Monoclinic V4Ni4GeSi3 from first principles

V4Ni4GeSi3 was modelled from Ti4Ni4GeSi3 (Pm; itself made from TiNiSi by substitution) by replacing Ti by V.

How was it computed?
VASP relaxed the cell in PBEsol, with PBE PAW potentials (Si, V_sv, Ni, Ge_d), a 500 eV cutoff, Gaussian smearing of 0.1 eV. A copy was also relaxed with the machine-learned potential MACE-MPA-0.

Computing times, on virtual CPUs of a shared server
Method | k-points | One run
PBEsol (VASP) | 5×9×5 | 2.1 min on 6 CPUs
r2SCAN (VASP) | 5×9×5 | 6.1 min on 12 CPUs
MACE-MPA-0 | n/a | under 1 s on 1 CPU
One run is the wall time to compute the 12-atom cell from scratch, at fixed geometry with those k-points, plus any analysis of its bands, orbitals and charges, which differs between methods.

The density of states is a broadened average over interpolated bands, and can be 20% or more from the value at the Fermi level itself. The properties listed below are for a state with no moment on Ni.

Where are the atoms?
The crystal is monoclinic (Pm). Its primitive cell in POSCAR format:
V4Ni4GeSi3
1.0
5.9525 0 0
0 3.5227 0
-0.0004 0 6.9044
Si V Ni Ge
3 4 4 1
Direct
0.2299 0.5 0.3706
0.7695 0 0.6292
0.2696 0 0.869
0.9754 0.5 0.8303
0.0327 0 0.1673
0.4722 0.5 0.6652
0.5234 0 0.3375
0.8567 0.5 0.4466
0.1468 0 0.5606
0.3475 0.5 0.0593
0.6439 0 0.9327
0.7323 0.5 0.1317

What is known of its stability?
At 0 K, MACE-MPA-0 finds no imaginary vibration in a supercell of 24 atoms.

What does the calculation predict?
Method | Formation energy (eV/atom) | Volume per atom (Å³) | Bulk modulus (GPa) | Density of states within 0.4 eV of E_F (states/eV per atom)
PBEsol | −0.584 | 12.06 | n/a | 0.81
MACE-MPA-0 | −0.519 | 12.41 | 178 | n/a

It has no band gap in PBEsol, and the states at the Fermi level are mainly V d and Ni d.